Crystal record: K4Au4SnSi (C2)

K4Au4SnSi was derived from K2Au2Pb (C2/c) by replacing 50% of the Pb by Sn in an ordered pattern, then replacing Pb by Si.

How was it computed?
The geometry is from r2SCAN (VASP, 500 eV cutoff) under symmetry constraints. Values from PBEsol (VASP) and the machine-learned potential PET-MAD-S 1.6 follow a separate relaxation.

Computing times, on virtual CPUs of a shared Intel Xeon server
Method | k-points | One run
r2SCAN (VASP) | 6×6×4 | not given
r2SCAN (GPAW) | 6×6×4 | 6.2 min on 8 CPUs
PBEsol (VASP) | 6×6×4 | not given
MS-PBEl (VASP) | 6×6×4 | not given
HSE06 (VASP) | 6×6×4 | not given
PET-MAD-S 1.6 | n/a | under 1 s on 1 CPU
One run is the wall time to compute the 10-atom cell from scratch, at fixed geometry with those k-points, plus any analysis of its bands, orbitals and charges, which differs between methods. HSE06 (VASP) takes its exact exchange from every second k-point along each axis.

The density of states is a broadened average over interpolated bands, and can be 20% or more from the value at the Fermi level itself.

Where are the atoms?
data_K4Au4SnSi
_symmetry_space_group_name_H-M 'C2'
_symmetry_Int_Tables_number 5
_cell_length_a 10.674
_cell_length_b 6.759
_cell_length_c 7.897
_cell_angle_alpha 90
_cell_angle_beta 99.98
_cell_angle_gamma 90
loop_
_atom_site_label
_atom_site_fract_x
_atom_site_fract_y
_atom_site_fract_z
K1 0.3503 0.6208 0.1146
K2 0.3561 0.3754 0.6238
Au1 0.1272 0.352 0.2789
Au2 0.3651 0.1428 0.2702
Sn1 0 0.5771 0
Si1 0 0.4408 0.5

What does the calculation predict?
Property | r2SCAN | PBEsol | PET-MAD-S 1.6
Formation energy (eV/atom) | −0.316 | −0.245 | −0.296
Volume per atom (Å³) | 28.06 | 27.43 | 27.87
Bulk modulus (GPa) | n/a | n/a | 29
Density of states at E_F (states/eV per atom) | 0.23 | 0.26 | n/a

It has no band gap in r2SCAN. It has none in HSE06 either.

What is known of its stability?
At 0 K, PET-MAD-S 1.6 finds a vibration that is very soft or unstable.